Crystal record: CaMgCo4S8 (F-43m)

CaMgCo4S8 was built from MgCo2S4 (Fd-3m) by replacing 50% of the Mg by Ca in an ordered pattern.

We optimised the atoms and lattice with plane-wave PBEsol in Quantum ESPRESSO, keeping the symmetry. For comparison we relaxed it with the machine-learned potential PET-OMat-S and SCAN (VASP).

Computing times, on virtual CPUs of a shared server
Method | k-points | One run
PBEsol (Quantum ESPRESSO) | 5×5×5 | 3.8 min on 2 CPUs
SCAN (VASP) | 5×5×5 | not given
PET-OMat-S | n/a | under 1 s on 1 CPU
One run is the wall time to compute the 14-atom cell from scratch, at fixed geometry with those k-points, plus any analysis of its bands, orbitals and charges, which differs between methods.

The properties listed below are for a state with no moment on Co. The formation energy's elemental references include the S8 molecule. In SCAN, the valence edge lies off the points of symmetry and was only roughly located, which at times puts the hole mass 10% or more off.

Property | Method and value
Band gap (eV) | PBEsol gives 0.70, SCAN gives 1.42
Formation energy (eV/atom) | PBEsol gives −0.742, PET-OMat-S gives −0.658, SCAN gives −0.863
Volume per atom (Å³) | PBEsol gives 16.94, PET-OMat-S gives 17.66, SCAN gives 17.51
Bulk modulus (GPa) | PET-OMat-S gives 88
Harmonic-mean electron mass (m_e) | PBEsol gives 0.410, SCAN gives 0.515
Harmonic-mean hole mass (m_e) | SCAN gives 5.06

In PBEsol the gap is indirect; the valence edge is mainly Co d and S p; the conduction edge is mainly Co d.

At 0 K, PET-OMat-S finds no imaginary vibration at the zone centre. Its PBEsol energy of mixing from MgCo2S4 and CaCo2S4 in the Fd-3m structure is +6 meV/atom.

Cubic, F-43m (No. 216), with a = 9.825 Å
Ca 4a (0, 0, 0)
Mg 4d (1/4, 1/4, 3/4)
S 16e (0.149, 0.149, 0.149), 16e (0.106, 0.106, 0.606)
Co 16e (0.126, 0.126, 0.374)

Ca has 4 S at 2.54 Å; Mg has 4 S at 2.45 Å; Co has 6 S at 2.23 to 2.30 Å.